Relaxed structures: AgIn

Biaxial strain was applied to AgIn in the (001) plane. Positive strain is tensile. Indices refer to the conventional cell of the ordered crystal (C2/m). The atoms and the rest of the lattice relaxed, so that the only stress is the imposed one.

AgIn (C2/m), relaxed in r2SCAN (VASP):
{"group": "C2/m", "cell": {"a": 5.112, "b": 3.561, "c": 4.92, "beta": 110.38}, "sites": [["Ag", "2d", 0, 0.5, 0.5], ["In", "2a", 0, 0, 0]]}

AgIn (C2/m), -1.2% biaxial strain in the (001) plane, relaxed in r2SCAN (VASP):
{"group": "C2/m", "cell": {"a": 5.049, "b": 3.521, "c": 4.943, "beta": 109.85}, "sites": [["Ag", "2d", 0, 0.5, 0.5], ["In", "2a", 0, 0, 0]]}

AgIn (C2/m), -1.2% biaxial strain in the (001) plane, relaxed in PBEsol (VASP):
{"group": "C2/m", "cell": {"a": 5.019, "b": 3.446, "c": 4.879, "beta": 109.52}, "sites": [["Ag", "2d", 0, 0.5, 0.5], ["In", "2a", 0, 0, 0]]}

AgIn (C2/m), -2.4% biaxial strain in the (001) plane, relaxed in r2SCAN (VASP):
{"group": "C2/m", "cell": {"a": 4.987, "b": 3.479, "c": 4.971, "beta": 109.42}, "sites": [["Ag", "2d", 0, 0.5, 0.5], ["In", "2a", 0, 0, 0]]}

AgIn (C2/m), -2.4% biaxial strain in the (001) plane, relaxed in PBEsol (VASP):
{"group": "C2/m", "cell": {"a": 4.958, "b": 3.404, "c": 4.912, "beta": 109.17}, "sites": [["Ag", "2d", 0, 0.5, 0.5], ["In", "2a", 0, 0, 0]]}

AgIn (C2/m), -3.6% biaxial strain in the (001) plane, relaxed in r2SCAN (VASP):
{"group": "C2/m", "cell": {"a": 4.926, "b": 3.436, "c": 5.018, "beta": 109.26}, "sites": [["Ag", "2d", 0, 0.5, 0.5], ["In", "2a", 0, 0, 0]]}

AgIn (C2/m), -3.6% biaxial strain in the (001) plane, relaxed in PBEsol (VASP):
{"group": "C2/m", "cell": {"a": 4.897, "b": 3.362, "c": 4.961, "beta": 108.97}, "sites": [["Ag", "2d", 0, 0.5, 0.5], ["In", "2a", 0, 0, 0]]}

AgIn (C2/m), -3.6% biaxial strain in the (001) plane, other dimensions held, relaxed in r2SCAN (VASP):
{"group": "C2/m", "cell": {"a": 4.926, "b": 3.436, "c": 4.897, "beta": 109.68}, "sites": [["Ag", "2d", 0, 0.5, 0.5], ["In", "2a", 0, 0, 0]]}

AgIn (C2/m), -3.6% biaxial strain in the (001) plane, other dimensions held, relaxed in PBEsol (VASP):
{"group": "C2/m", "cell": {"a": 4.897, "b": 3.362, "c": 4.828, "beta": 109.23}, "sites": [["Ag", "2d", 0, 0.5, 0.5], ["In", "2a", 0, 0, 0]]}
